Relaxed structures: LaGa2Al2

The amount of Ge in LaGa2Al2 was varied, by putting it in place of one Al atom in cells of 45, 25 and 10 atoms. In each cell the atoms and the lattice relaxed.

LaGa2Al2 (I4/mmm), relaxed in r2SCAN (our DFT code):
{"group": "I4/mmm", "cell": {"a": 4.266, "c": 11.141}, "sites": [["Al", "4d", 0, 0.5, 0.25], ["Ga", "4e", 0, 0, 0.3858], ["La", "2a", 0, 0, 0]]}

LaGa2Al2 (I4/mmm), relaxed in PBEsol (our DFT code):
{"group": "I4/mmm", "cell": {"a": 4.218, "c": 11.149}, "sites": [["Al", "4d", 0, 0.5, 0.25], ["Ga", "4e", 0, 0, 0.3874], ["La", "2a", 0, 0, 0]]}

LaGa2Al2 (I4/mmm), relaxed in PBEsol+D3 (GPAW):
{"group": "I4/mmm", "cell": {"a": 4.19, "c": 11.192}, "sites": [["Al", "4d", 0, 0.5, 0.25], ["Ga", "4e", 0, 0, 0.3884], ["La", "2a", 0, 0, 0]]}

LaGa2Al2 (I4/mmm), relaxed in TM (VASP):
{"group": "I4/mmm", "cell": {"a": 4.223, "c": 11.084}, "sites": [["Al", "4d", 0, 0.5, 0.25], ["Ga", "4e", 0, 0, 0.3862], ["La", "2a", 0, 0, 0]]}

Ge substituting for Al in LaGa2Al2 (I4/mmm), 5.56% Ge, relaxed in r2SCAN (our DFT code):
{"group": "I-4m2", "cell": {"a": 12.878, "c": 11.033}, "sites": [["Al", "2c", 0, 0.5, 0.25], ["Al", "8h", 0.1655, 0.3345, 0.25], ["Al", "8h", 0.1703, 0.3297, 0.75], ["Al", "8i", 0, 0.1635, 0.7477], ["Al", "8i", 0, 0.1675, 0.2491], ["Ga", "4e", 0, 0, 0.1148], ["Ga", "8i", 0, 0.3294, 0.8819], ["Ga", "8i", 0, 0.3342, 0.1131], ["Ga", "16j", 0.165, 0.1674, 0.3853], ["Ge", "2d", 0, 0.5, 0.75], ["La", "2b", 0, 0, 0.5], ["La", "8g", 0.1671, 0.1671, 0], ["La", "8i", 0, 0.3336, 0.5016]]}

Ge substituting for Al in LaGa2Al2 (I4/mmm), 5.56% Ge, relaxed in PBEsol (our DFT code):
{"group": "I-4m2", "cell": {"a": 12.739, "c": 11.025}, "sites": [["Al", "2c", 0, 0.5, 0.25], ["Al", "8h", 0.1656, 0.3344, 0.25], ["Al", "8h", 0.1696, 0.3304, 0.75], ["Al", "8i", 0, 0.164, 0.7477], ["Al", "8i", 0, 0.1675, 0.2491], ["Ga", "4e", 0, 0, 0.1135], ["Ga", "8i", 0, 0.3297, 0.8839], ["Ga", "8i", 0, 0.3341, 0.1119], ["Ga", "16j", 0.1652, 0.1674, 0.3867], ["Ge", "2d", 0, 0.5, 0.75], ["La", "2b", 0, 0, 0.5], ["La", "8g", 0.1671, 0.1671, 0], ["La", "8i", 0, 0.3338, 0.5016]]}

Ge substituting for Al in LaGa2Al2 (I4/mmm), 10% Ge, relaxed in r2SCAN (our DFT code):
{"group": "I-4", "cell": {"a": 9.599, "c": 11.053}, "sites": [["Al", "2c", 0, 0.5, 0.25], ["Al", "8g", 0.0957, 0.7964, 0.252], ["Al", "8g", 0.1037, 0.8062, 0.7506], ["Ga", "4e", 0, 0, 0.3858], ["Ga", "8g", 0.099, 0.3028, 0.1114], ["Ga", "8g", 0.1022, 0.2951, 0.8812], ["Ge", "2d", 0, 0.5, 0.75], ["La", "2a", 0, 0, 0], ["La", "8g", 0.1005, 0.2995, 0.5017]]}

Ge substituting for Al in LaGa2Al2 (I4/mmm), 10% Ge, relaxed in PBEsol (our DFT code):
{"group": "I-4", "cell": {"a": 9.489, "c": 11.051}, "sites": [["Al", "2c", 0, 0.5, 0.25], ["Al", "8g", 0.0969, 0.7974, 0.2521], ["Al", "8g", 0.1025, 0.8047, 0.7505], ["Ga", "4e", 0, 0, 0.3874], ["Ga", "8g", 0.0988, 0.3021, 0.1109], ["Ga", "8g", 0.1022, 0.2957, 0.8841], ["Ge", "2d", 0, 0.5, 0.75], ["La", "2a", 0, 0, 0], ["La", "8g", 0.1003, 0.2996, 0.5016]]}

Ge substituting for Al in LaGa2Al2 (I4/mmm), 25% Ge, relaxed in r2SCAN (our DFT code):
10
Lattice="-4.3085 4.3085 0 -4.3075 -4.3075 0 2.1537 2.1537 5.5288" pbc="T T T"
La -4.311 0.003 0
La -4.306 4.306 0
Ga -2.193 -2.153 1.269
Ga -2.115 2.154 1.269
Al -2.154 0 2.764
Ge -4.308 2.155 2.764
Al 0 2.154 2.764
Al -2.155 4.308 2.764
Ga -4.307 -0.039 4.26
Ga -0.001 0.039 4.26

Ge substituting for Al in LaGa2Al2 (I4/mmm), 25% Ge, relaxed in PBEsol (our DFT code):
10
Lattice="-4.2529 4.2529 0 -4.2531 -4.2531 0 2.1266 2.1266 5.5401" pbc="T T T"
La -4.259 0.006 0
La -4.246 4.246 0
Ga -2.163 -2.126 1.251
Ga -2.09 2.126 1.251
Al -2.127 0 2.77
Ge -4.253 2.126 2.77
Al 0 2.127 2.77
Al -2.126 4.253 2.77
Ga -4.252 -0.036 4.289
Ga -0.001 0.036 4.289

Ge substituting for Al in LaGa2Al2 (I4/mmm), 25% Ge, relaxed in TM (VASP):
10
Lattice="-4.2501 4.2501 0 -4.2509 -4.2509 0 2.1254 2.1254 5.5045" pbc="T T T"
La -4.254 0.004 0
La -4.246 4.246 0
Ga -2.154 -2.127 1.254
Ga -2.096 2.127 1.254
Al -2.125 0 2.752
Ge -4.25 2.125 2.752
Al 0 2.125 2.752
Al -2.125 4.25 2.752
Ga -4.252 -0.029 4.25
Ga 0.002 0.029 4.25
